Computed properties of Sc6HfZrO2 (Cm)

Sc6HfZrO2 was built from Sc3ZrO (Cm) by replacing 50% of the Zr by Hf in an ordered pattern.

r2SCAN: meta-GGA DFT (our DFT code), gave the structure
HSE06: hybrid DFT (our DFT code), relaxed for itself
PBEsol: plane-wave DFT (our DFT code), relaxed for itself
MACE-MPA-0: machine-learned potential, relaxed for itself

Computing times, on virtual CPUs of a shared AMD EPYC server
Method | k-points | One run
r2SCAN (our DFT code) | 6×6×6 | 3 min on 1 CPU
PBEsol (our DFT code) | 6×6×6 | 1.8 min on 1 CPU
r2SCAN (our DFT code, second run) | 6×6×6 | 1.9 min on 1 CPU
HSE06 (our DFT code) | 6×6×6 | 4.1 min on 8 CPUs
MACE-MPA-0 | n/a | under 1 s on 1 CPU
One run is the wall time to compute the 10-atom cell from scratch, at fixed geometry with those k-points, plus any analysis of its bands, orbitals and charges, which differs between methods.

HSE06 tends to make a metal's bands too wide and its moments too large, so a GGA is often nearer to measurement. The density of states is a broadened average over interpolated bands, and can be 20% or more from the value at the Fermi level itself.

Property | r2SCAN | HSE06 | PBEsol | MACE-MPA-0
Formation energy (eV/atom) | −1.265 | −1.213 | −1.215 | −1.226
Volume per atom (Å³) | 19.04 | 19.18 | 18.35 | 19.08
Bulk modulus (GPa) | 91 | n/a | 93 | 92
Density of states within 0.4 eV of E_F (states/eV per atom) | 0.99 | 0.71 | 1.04 | n/a
Shear modulus (GPa) | 49 | n/a | 51 | 47
Debye temperature from elasticity (K) | 388 | n/a | 394 | 383

It has no band gap in r2SCAN. It has none in HSE06 either. LDA in the program GPAW has no result, as it didn't converge within the allowed steps.

At 0 K, PBEsol finds no imaginary vibration at the zone centre.

The crystal is monoclinic, Cm (No. 8), with a = 10.312 Å, b = 6.465 Å, c = 5.712 Å, β = 90.0°. Its sites are O 2a (0.1309, 0, 0.309), 2a (0.8722, 0, 0.312); Sc 2a (0.0000, 0, 0.004), 2a (0.2443, 0, 0.636), 4b (0.0018, 0.248, 0.463), 4b (0.2518, 0.253, 0.162); Hf 2a (0.5029, 0, 0.954); Zr 2a (0.7532, 0, 0.649).